Relaxed structures from a DFT study of Cu on B's site in BN (F-43m)

They can include metastable forms, forms that only their symmetry keeps from distorting, and reference structures, such as a clean host or a free molecule. Many lattices were held, and may come from another functional.

A supercell with the defect (31 B, 1 Cu and 32 N atoms, charge -2), relaxed in r2SCAN:
64
Lattice="0 7.2267 0 -7.2267 0 0 0 0 7.2267" pbc="T T T"
B -3.613 0 0
Cu 0 0 -0.001
B -5.413 1.814 0.035
B -3.613 3.614 0
B 0 3.614 0
B -1.814 5.413 0.035
N -2.713 0.901 0.901
N -4.491 2.736 0.905
N -0.901 2.713 0.901
N -6.325 4.514 0.901
N -2.736 4.491 0.905
N -4.514 6.326 0.901
N -6.174 1.052 1.052
N -1.052 6.175 1.052
B -5.413 0.035 1.814
B -7.192 1.814 1.814
B -3.608 1.806 1.805
B -5.421 3.619 1.805
B -1.806 3.608 1.805
B -3.619 5.421 1.805
B -0.035 5.413 1.814
B -1.814 7.192 1.814
N -4.491 0.905 2.735
N -0.901 0.901 2.712
N -6.322 2.736 2.735
N -2.709 2.709 2.709
N -4.517 4.518 2.709
N -0.905 4.491 2.735
N -6.325 6.326 2.712
N -2.736 6.322 2.735
B -3.613 0 3.613
B 0 0 3.613
B -5.421 1.806 3.619
B -1.806 1.806 3.607
B -3.613 3.614 3.613
B 0 3.614 3.613
B -5.421 5.421 3.607
B -1.806 5.421 3.619
N -6.325 0.901 4.514
N -2.736 0.905 4.491
N -4.517 2.709 4.517
N -0.905 2.736 4.491
N -6.322 4.491 4.491
N -2.709 4.518 4.517
N -4.491 6.322 4.491
N -0.901 6.326 4.514
B -1.814 0.035 5.413
B -3.619 1.806 5.421
B -0.035 1.814 5.413
B -5.421 3.608 5.421
B -1.806 3.619 5.421
B -7.192 5.413 5.413
B -3.608 5.421 5.421
B -5.413 7.192 5.412
N -1.052 1.052 6.174
N -6.174 6.175 6.174
N -4.514 0.901 6.325
N -6.325 2.713 6.325
N -2.736 2.736 6.322
N -4.491 4.491 6.322
N -0.901 4.514 6.325
N -2.713 6.326 6.325
B -1.814 1.814 7.192
B -5.413 5.413 7.192

A supercell with the defect (107 B, 1 Cu and 108 N atoms, charge -2), relaxed in r2SCAN:
216
Lattice="0 10.84 0 -10.84 0 0 0 0 10.84" pbc="T T T"
B -7.233 0 0
B -3.607 0 0
Cu -0.001 -0.001 0.001
B -9.025 1.815 0.036
B -5.42 1.807 0
B -7.216 3.624 0.007
B 0 3.607 0
B -9.033 5.42 0
B -5.42 5.42 0
B -1.807 5.42 0
B -3.624 7.216 0.007
B 0 7.233 0
B -5.42 9.033 0
B -1.815 9.025 0.036
N -6.32 0.906 0.906
N -2.717 0.9 0.9
N -8.091 2.749 0.911
N -4.519 2.714 0.904
N -0.9 2.717 0.9
N -9.934 4.52 0.906
N -6.314 4.526 0.906
N -2.714 4.519 0.904
N -8.126 6.321 0.904
N -4.526 6.314 0.905
N -0.906 6.32 0.906
N -9.94 8.123 0.9
N -6.321 8.126 0.904
N -2.749 8.091 0.91
N -8.123 9.94 0.9
N -4.52 9.934 0.906
N -9.783 1.057 1.057
N -1.058 9.782 1.058
B -9.024 0.036 1.815
B -5.42 0 1.807
B -10.804 1.816 1.815
B -7.218 1.815 1.815
B -3.607 1.799 1.799
B -9.025 3.622 1.815
B -5.417 3.615 1.808
B -1.799 3.607 1.799
B -7.225 5.423 1.808
B -3.615 5.417 1.808
B 0 5.42 1.807
B -9.041 7.233 1.799
B -5.423 7.225 1.808
B -1.815 7.218 1.815
B -7.233 9.041 1.799
B -3.622 9.025 1.815
B -0.036 9.025 1.815
B -1.815 10.804 1.815
N -8.091 0.91 2.749
N -4.519 0.904 2.714
N -0.9 0.9 2.717
N -9.93 2.749 2.749
N -6.314 2.718 2.718
N -2.708 2.708 2.708
N -8.122 4.526 2.718
N -4.516 4.516 2.713
N -0.904 4.519 2.714
N -9.936 6.321 2.714
N -6.324 6.324 2.713
N -2.718 6.314 2.718
N -8.132 8.132 2.708
N -4.526 8.122 2.718
N -0.91 8.091 2.749
N -9.94 9.94 2.717
N -6.321 9.936 2.714
N -2.749 9.93 2.749
B -7.216 0.007 3.624
B 0 0 3.607
B -9.025 1.815 3.622
B -5.417 1.808 3.615
B -1.799 1.799 3.607
B -10.833 3.624 3.624
B -7.223 3.617 3.616
B -3.61 3.61 3.61
B -9.032 5.423 3.615
B -5.42 5.42 3.614
B -1.808 5.417 3.615
B -7.23 7.23 3.61
B -3.616 7.224 3.616
B -0.007 7.216 3.624
B -9.041 9.041 3.607
B -5.423 9.032 3.615
B -1.815 9.025 3.622
B -3.624 10.833 3.624
N -9.934 0.906 4.52
N -6.314 0.905 4.526
N -2.714 0.904 4.519
N -8.123 2.718 4.526
N -4.516 2.712 4.516
N -0.904 2.714 4.519
N -9.935 4.526 4.526
N -6.321 4.519 4.519
N -2.713 4.516 4.516
N -8.128 6.324 4.516
N -4.519 6.321 4.519
N -0.905 6.314 4.526
N -9.936 8.126 4.519
N -6.324 8.127 4.516
N -2.718 8.122 4.526
N -8.126 9.936 4.519
N -4.526 9.935 4.526
N -0.906 9.934 4.52
B -9.033 0 5.42
B -5.42 0 5.42
B -1.807 0 5.42
B -7.225 1.808 5.423
B -3.615 1.808 5.417
B 0 1.807 5.42
B -9.032 3.615 5.423
B -5.42 3.614 5.42
B -1.808 3.615 5.417
B -7.226 5.42 5.42
B -3.614 5.42 5.42
B 0 5.42 5.42
B -9.032 7.225 5.417
B -5.42 7.226 5.42
B -1.808 7.225 5.423
B -7.225 9.032 5.417
B -3.615 9.032 5.423
B 0 9.033 5.42
N -8.126 0.904 6.321
N -4.526 0.905 6.314
N -0.906 0.906 6.32
N -9.936 2.714 6.321
N -6.324 2.712 6.324
N -2.718 2.718 6.314
N -8.128 4.516 6.324
N -4.519 4.519 6.321
N -0.906 4.526 6.314
N -9.935 6.314 6.314
N -6.321 6.321 6.321
N -2.713 6.324 6.324
N -8.122 8.122 6.314
N -4.516 8.127 6.324
N -0.904 8.126 6.321
N -9.934 9.934 6.32
N -6.314 9.934 6.314
N -2.714 9.936 6.321
B -3.624 0.007 7.216
B 0 0 7.233
B -9.041 1.799 7.233
B -5.423 1.808 7.225
B -1.815 1.815 7.218
B -7.23 3.61 7.23
B -3.616 3.617 7.223
B -0.007 3.624 7.216
B -9.032 5.417 7.225
B -5.42 5.42 7.226
B -1.808 5.423 7.225
B -10.833 7.216 7.216
B -7.223 7.224 7.223
B -3.61 7.23 7.23
B -9.025 9.025 7.218
B -5.417 9.032 7.225
B -1.799 9.041 7.233
B -7.216 10.833 7.216
N -9.94 0.9 8.123
N -6.321 0.904 8.126
N -2.749 0.91 8.091
N -8.132 2.708 8.132
N -4.526 2.718 8.123
N -0.911 2.749 8.091
N -9.936 4.519 8.126
N -6.324 4.516 8.128
N -2.718 4.526 8.122
N -8.123 6.314 8.123
N -4.516 6.324 8.128
N -0.904 6.321 8.126
N -9.93 8.091 8.091
N -6.314 8.122 8.122
N -2.708 8.132 8.132
N -8.091 9.929 8.091
N -4.519 9.936 8.126
N -0.9 9.94 8.123
B -5.42 0 9.033
B -1.815 0.036 9.024
B -7.233 1.799 9.041
B -3.622 1.815 9.025
B -0.036 1.815 9.025
B -9.041 3.607 9.041
B -5.423 3.615 9.032
B -1.815 3.622 9.025
B -7.225 5.417 9.032
B -3.615 5.423 9.032
B 0 5.42 9.033
B -9.025 7.218 9.025
B -5.417 7.225 9.032
B -1.799 7.233 9.041
B -10.804 9.025 9.024
B -7.218 9.025 9.025
B -3.607 9.041 9.041
B -9.025 10.804 9.025
N -1.057 1.057 9.783
N -9.783 9.783 9.783
N -8.123 0.9 9.94
N -4.52 0.906 9.934
N -9.94 2.717 9.94
N -6.321 2.714 9.936
N -2.749 2.749 9.93
N -8.126 4.519 9.936
N -4.526 4.526 9.935
N -0.906 4.52 9.934
N -9.934 6.32 9.934
N -6.314 6.314 9.935
N -2.714 6.321 9.936
N -8.091 8.091 9.93
N -4.519 8.126 9.936
N -0.9 8.123 9.94
N -6.32 9.934 9.934
N -2.717 9.94 9.94
B -1.815 1.816 10.804
B -3.624 3.624 10.833
B -7.216 7.216 10.833
B -9.024 9.025 10.804

A supercell with the defect (31 B, 1 Cu and 32 N atoms, charge -2), relaxed in HSE06 with r2SCAN's correction to the forces for the k-mesh:
64
Lattice="0 7.1949 0 -7.1949 0 0 0 0 7.1949" pbc="T T T"
B -5.386 1.809 0.033
B -1.807 5.388 0.033
N -2.701 0.896 0.898
N -4.472 2.723 0.901
N -0.898 2.699 0.898
N -6.299 4.493 0.898
N -2.725 4.47 0.902
N -4.495 6.297 0.898
N -6.145 1.05 1.052
N -1.051 6.143 1.051
B -5.386 0.035 1.807
B -7.16 1.809 1.807
B -3.591 1.799 1.797
B -5.396 3.604 1.797
B -1.797 3.593 1.797
B -3.602 5.398 1.797
B -0.033 5.388 1.807
B -1.807 7.162 1.807
N -4.472 0.899 2.725
N -0.898 0.896 2.701
N -6.295 2.723 2.725
N -2.698 2.696 2.698
N -4.499 4.497 2.698
N -0.902 4.47 2.725
N -6.298 6.297 2.701
N -2.725 6.293 2.725
B -7.194 0.001 3.597
B -3.596 0.001 3.596
B -5.396 1.799 3.602
B -1.797 1.799 3.591
B -7.194 3.598 3.596
B -3.597 3.598 3.597
B -5.396 5.398 3.591
B -1.797 5.398 3.602
N -6.298 0.896 4.495
N -2.725 0.899 4.472
N -4.498 2.696 4.498
N -0.901 2.723 4.472
N -6.295 4.47 4.472
N -2.698 4.497 4.499
N -4.472 6.293 4.472
N -0.898 6.297 4.495
B -1.807 0.034 5.386
B -3.602 1.799 5.396
B -0.033 1.809 5.386
B -5.396 3.593 5.396
B -1.797 3.604 5.396
B -7.16 5.388 5.386
B -3.591 5.398 5.396
B -5.386 7.162 5.386
N -1.052 1.05 6.145
N -6.145 6.143 6.145
N -4.495 0.896 6.298
N -6.298 2.7 6.298
N -2.725 2.723 6.295
N -4.472 4.47 6.295
N -0.898 4.493 6.299
N -2.701 6.297 6.299
Cu -7.193 0.002 7.193
B -3.597 0.001 7.194
B -1.807 1.809 7.16
B -7.194 3.598 7.194
B -3.597 3.598 7.194
B -5.386 5.388 7.16

A supercell with the defect (31 B, 1 Cu and 32 N atoms, charge -2), relaxed in PBEsol with r2SCAN's correction to the forces for the k-mesh:
64
Lattice="0 7.2134 0 -7.2134 0 0 0 0 7.2134" pbc="T T T"
B -5.401 1.812 0.03
B -3.606 3.608 -0.001
B -1.81 5.403 0.03
N -2.709 0.899 0.901
N -4.484 2.729 0.904
N -0.901 2.707 0.901
N -6.315 4.505 0.901
N -2.731 4.482 0.904
N -4.507 6.312 0.901
N -6.165 1.049 1.05
N -1.051 6.163 1.051
B -5.401 0.032 1.81
B -7.181 1.812 1.81
B -3.601 1.803 1.801
B -5.41 3.612 1.801
B -1.801 3.603 1.801
B -3.61 5.412 1.801
B -0.03 5.403 1.81
B -1.81 7.184 1.81
N -4.484 0.902 2.731
N -0.901 0.899 2.709
N -6.312 2.729 2.731
N -2.705 2.703 2.705
N -4.51 4.508 2.705
N -0.904 4.482 2.731
N -6.315 6.313 2.709
N -2.731 6.31 2.731
B -7.212 0.001 3.606
B -3.606 0.001 3.606
B -5.41 1.803 3.61
B -1.801 1.803 3.601
B -3.606 3.608 3.606
B 0.001 3.608 3.606
B -5.41 5.412 3.601
B -1.801 5.412 3.61
N -6.315 0.899 4.507
N -2.731 0.902 4.484
N -4.51 2.703 4.51
N -0.904 2.729 4.484
N -6.312 4.482 4.484
N -2.705 4.508 4.51
N -4.484 6.31 4.484
N -0.901 6.312 4.507
B -1.81 0.032 5.401
B -3.61 1.803 5.41
B -0.03 1.812 5.401
B -5.41 3.603 5.41
B -1.801 3.612 5.41
B -7.181 5.403 5.401
B -3.601 5.412 5.41
B -5.401 7.184 5.401
N -1.05 1.049 6.165
N -6.165 6.163 6.165
N -4.507 0.899 6.315
N -6.315 2.707 6.315
N -2.731 2.729 6.312
N -4.484 4.482 6.312
N -0.901 4.505 6.315
N -2.709 6.313 6.315
Cu -7.213 0.001 7.212
B -3.606 0.001 7.212
B -1.81 1.812 7.181
B -7.212 3.608 7.212
B -5.401 5.403 7.181
